Monoclinic Sr6ZnV2O12 from first principles

The starting structure is that of Sr6Ru2ZnO12 (C2/m), with Ru replaced by V.

VASP relaxed the atoms and the lattice in PBE+U, with PBE PAW potentials (O, V_pv, Zn, Sr_sv), a 520 eV cutoff, Gaussian smearing of 0.05 eV, U = 3.25 eV on V d and 5×5×4 k-points along the computed cell's own vectors. r2SCAN was run once at that geometry, with no U, from the same starting spins. The spins are collinear and spin–orbit coupling is left out, so no moment has an orbital part. An atom's moment is the part within a sphere round it, so the atoms' moments needn't add up to the cell's.

Computing times, on virtual CPUs of a shared Intel Xeon server
Method | k-points | Work | Runs | Total CPU time
PBE+U (VASP) | 5×5×4 | 1 cell of 21 atoms, relaxed | 3 | 3.4 h
r2SCAN (VASP) | 5×5×4 | 1 cell of 21 atoms, fixed geometry | 1 | 3.2 h
A total includes any relaxation, mostly from another method's geometry, and further runs for band edges, spin states, other properties or references, whose cells and meshes can differ.

The PBE+U formation energy is against the pure elements, each relaxed by the same method but with no U on V. It includes the fitted corrections of Wang et al. (2021) that the Materials Project uses: −0.687 eV for each O and −1.700 eV for each V. In a test on known compounds, such values lay typically 0.05 eV per atom from measured enthalpies, and over 0.18 in one case of ten. It doesn't show whether the crystal is stable against other compounds.

The crystal is monoclinic, C2/m (No. 12), with a = 16.651 Å, b = 5.542 Å, c = 6.892 Å, β = 113.7°. These and the sites are of the conventional cell, and the computed one has 21 atoms.

Element | Site | Position | Spin moment in PBE+U (μB) | Spin moment in r2SCAN (μB)
O | 4i | 0.2794, 0, 0.6911 | 0.00 | 0.00
O | 4i | 0.0573, 0, 0.3297 | 0.00 | 0.00
O | 4i | 0.3803, 0, 0.3111 | 0.00 | 0.00
O | 4e | 1/4, 1/4, 0 | 0.00 | 0.00
O | 8j | 0.4106, 0.2347, 0.0026 | 0.00 | 0.00
V | 4i | 0.3349, 0, 0.0026 | 0.00 | 0.00
Zn | 2a | 0, 0, 0 | 0.00 | 0.00
Sr | 4i | 0.2107, 0, 0.2882 | 0.00 | 0.00
Sr | 4i | 0.1163, 0, 0.7107 | 0.00 | 0.00
Sr | 4i | 0.5499, 0, 0.2890 | 0.00 | 0.00

Property | Method and value
Net spin moment of the 21-atom cell | PBE+U gives 0.00 μB, r2SCAN gives 0.01 μB
Formation energy | PBE+U gives −2.867 eV/atom
Volume | PBE+U gives 13.87 Å³ per atom

In PBE+U the state given has no atom with a moment of 0.1 μB or more, and a gap at the computed k-points. Its spins started with sizes of 3 μB on V. The crystal was first relaxed from a start with parallel spins, and one other pattern of signs was then tried at that geometry. That ended with much the same moments as the first. An order that wasn't tried may lie lower. The relaxation kept the symmetry of the atoms and their starting spins. Any distortions of under 0.02 Å were then averaged out.